Tetragonal SrMg2SnSi from first principles

The starting structure is a calculated one from the Open Quantum Materials Database.

Our DFT code relaxed the cell in r2SCAN, with our DFT code's soft PAW datasets, plane waves to 500 eV, Gaussian smearing of 0.1 eV. That geometry also served for the hybrid HSE06 (our DFT code). A copy was also relaxed with PBEsol (our DFT code) and the machine-learned potential PET-MAD-S 1.6.

Computing times, on virtual CPUs of a shared AMD EPYC server
Method | k-points | One run
r2SCAN (our DFT code) | 8×8×8 | 42 s on 1 CPU
r2SCAN (VASP) | 8×8×8 | not given
PBEsol (our DFT code) | 8×8×8 | 24 s on 1 CPU
v2-sregTM (VASP) | 8×8×8 | not given
r2SCAN+D3(BJ)-ATM+SOC (our DFT code) | 8×8×8 | 1.8 min on 1 CPU
HSE06 (our DFT code) | 8×8×8 | 60 s on 6 CPUs
PET-MAD-S 1.6 | n/a | under 1 s on 1 CPU
One run is the wall time to compute the 5-atom cell from scratch, at fixed geometry with those k-points, plus any analysis of its bands, orbitals and charges, which differs between methods.

HSE06 tends to make a metal's bands too wide and its moments too large, so a GGA is often nearer to measurement. The density of states is a broadened average over interpolated bands, and can be 20% or more from the value at the Fermi level itself.

data_SrMg2SnSi
_symmetry_space_group_name_H-M 'I4mm'
_symmetry_Int_Tables_number 107
_cell_length_a 4.632
_cell_length_b 4.632
_cell_length_c 11.79
_cell_angle_alpha 90
_cell_angle_beta 90
_cell_angle_gamma 90
loop_
_atom_site_label
_atom_site_fract_x
_atom_site_fract_y
_atom_site_fract_z
Mg1 0 0.5 0.2594
Si1 0 0 0.3845
Sr1 0 0 0.0019
Sn1 0 0 0.6119

Formation energy (eV/atom): r2SCAN gives −0.426, PBEsol gives −0.396, PET-MAD-S 1.6 gives −0.453
Volume per atom (Å³): r2SCAN gives 25.29, PBEsol gives 24.75, PET-MAD-S 1.6 gives 25.09
Bulk modulus (GPa): PBEsol gives 47, PET-MAD-S 1.6 gives 46
Density of states at E_F (states/eV per atom): r2SCAN gives 0.28, HSE06 gives 0.22, PBEsol gives 0.37
Shear modulus (GPa): PBEsol gives 24, PET-MAD-S 1.6 gives 34
Debye temperature from elasticity (K): PBEsol gives 289, PET-MAD-S 1.6 gives 339
Highest phonon at Γ (cm⁻¹): PBEsol gives 310, PET-MAD-S 1.6 gives 307

It has no band gap in r2SCAN. It has none in HSE06 either.

At 0 K, PBEsol finds no imaginary vibration at the zone centre.